Relaxed structures: BaSrTi2O6

Shear strain was applied to BaSrTi2O6 between [100] and [010]. The strain is the decrease of the right angle between them, in hundredths of a radian. Indices refer to the conventional cell of the ordered crystal (Cm). On the cubic axes of the simpler crystal in which Sr and Ba aren't told apart, [010] is of the type <110> and [100] is of the type <110>. Only the atoms relaxed in the strained cells.

BaSrTi2O6 (Cm), relaxed in WC (SIESTA):
{"group": "Cm", "cell": {"a": 5.588, "b": 5.583, "c": 7.893, "beta": 90.08}, "sites": [["Ba", "2a", 0.4977, 0.5, 0.001], ["O", "2a", 0.4871, 0, 0.5049], ["O", "2a", 0.4913, 0, 0.007], ["O", "4b", 0.2388, 0.2507, 0.7475], ["O", "4b", 0.239, 0.2509, 0.2628], ["Sr", "2a", 0.0011, 0, 0.5001], ["Ti", "2a", 0.0042, 0.5, 0.743], ["Ti", "2a", 0.0052, 0.5, 0.2523]]}

BaSrTi2O6 (Cm), +1.5% shear strain between [100] and [010], relaxed in r2SCAN (VASP):
10
Lattice="2.7856 -2.7815 -0.0002 2.8277 2.8236 -0.0002 -0.0146 -0.0001 7.9206" pbc="T T T"
Ba 2.775 -2.768 0.007
O 2.759 0.013 0.06
Ti 2.836 0.06 2
O 4.134 -1.383 2.082
O 4.146 1.403 2.084
Sr 2.79 -2.753 3.959
O 2.727 -0.003 4.001
O 4.126 -1.385 5.924
Ti 2.823 0.058 5.882
O 4.138 1.403 5.909

BaSrTi2O6 (Cm), +1.5% shear strain between [100] and [010], relaxed in PBEsol (Quantum ESPRESSO):
10
Lattice="2.7714 -2.767 -0.0003 2.8133 2.8089 -0.0003 -0.0147 -0.0001 7.8795" pbc="T T T"
Ba 2.762 -2.754 0.005
O 2.742 0.013 0.061
Ti 2.828 0.058 1.986
O 4.108 -1.378 2.078
O 4.124 1.398 2.08
Sr 2.787 -2.734 3.935
O 2.704 -0.005 3.98
Ti 2.814 0.057 5.845
O 4.099 -1.381 5.894
O 4.115 1.398 5.877

BaSrTi2O6 (Cm), +1.5% shear strain between [100] and [010], relaxed in WC (SIESTA):
10
Lattice="2.7758 -2.7718 0 2.8177 2.8138 0 -0.0139 -0.0001 7.892" pbc="T T T"
Ba 2.763 -2.759 0.009
O 2.749 0.013 0.053
Ti 2.822 0.059 1.994
O 4.121 -1.381 2.072
O 4.137 1.403 2.073
Sr 2.776 -2.744 3.948
O 2.719 -0.003 3.983
O 4.113 -1.382 5.906
Ti 2.81 0.057 5.867
O 4.13 1.403 5.891

BaSrTi2O6 (Cm), +3% shear strain between [100] and [010], relaxed in r2SCAN (VASP):
10
Lattice="2.7646 -2.7605 -0.0002 2.8487 2.8447 -0.0002 -0.0146 -0.0002 7.9206" pbc="T T T"
Ba 2.756 -2.738 0.009
O 2.763 0.031 0.057
Ti 2.834 0.104 2.004
O 4.123 -1.368 2.079
O 4.152 1.422 2.084
Sr 2.773 -2.714 3.962
O 2.729 0.005 4
O 4.114 -1.37 5.929
Ti 2.824 0.102 5.885
O 4.144 1.421 5.901

BaSrTi2O6 (Cm), +3% shear strain between [100] and [010], relaxed in PBEsol (Quantum ESPRESSO):
10
Lattice="2.7505 -2.7461 -0.0003 2.8342 2.8299 -0.0003 -0.0147 -0.0002 7.8795" pbc="T T T"
Ba 2.741 -2.723 0.007
O 2.748 0.029 0.058
Ti 2.821 0.106 1.99
O 4.099 -1.365 2.075
O 4.132 1.415 2.079
Sr 2.769 -2.689 3.938
O 2.71 -0.002 3.979
Ti 2.811 0.104 5.849
O 4.089 -1.368 5.9
O 4.123 1.414 5.868

BaSrTi2O6 (Cm), +4.5% shear strain between [100] and [010], relaxed in r2SCAN (VASP):
10
Lattice="2.7436 -2.7394 -0.0002 2.8697 2.8657 -0.0002 -0.0146 -0.0003 7.9206" pbc="T T T"
Ba 2.74 -2.712 0.01
O 2.764 0.053 0.054
Ti 2.843 0.133 2.007
O 4.104 -1.345 2.076
O 4.155 1.446 2.085
Sr 2.762 -2.683 3.963
O 2.725 0.022 3.998
O 4.095 -1.347 5.934
Ti 2.833 0.131 5.888
O 4.147 1.445 5.894

BaSrTi2O6 (Cm), +4.5% shear strain between [100] and [010], relaxed in PBEsol (Quantum ESPRESSO):
10
Lattice="2.7296 -2.7252 -0.0003 2.8551 2.8508 -0.0003 -0.0147 -0.0003 7.8795" pbc="T T T"
Ba 2.726 -2.698 0.008
O 2.749 0.052 0.056
Ti 2.831 0.135 1.992
O 4.079 -1.342 2.072
O 4.136 1.439 2.08
Sr 2.759 -2.659 3.939
O 2.705 0.016 3.978
O 4.069 -1.345 5.906
Ti 2.82 0.132 5.851
O 4.127 1.439 5.86
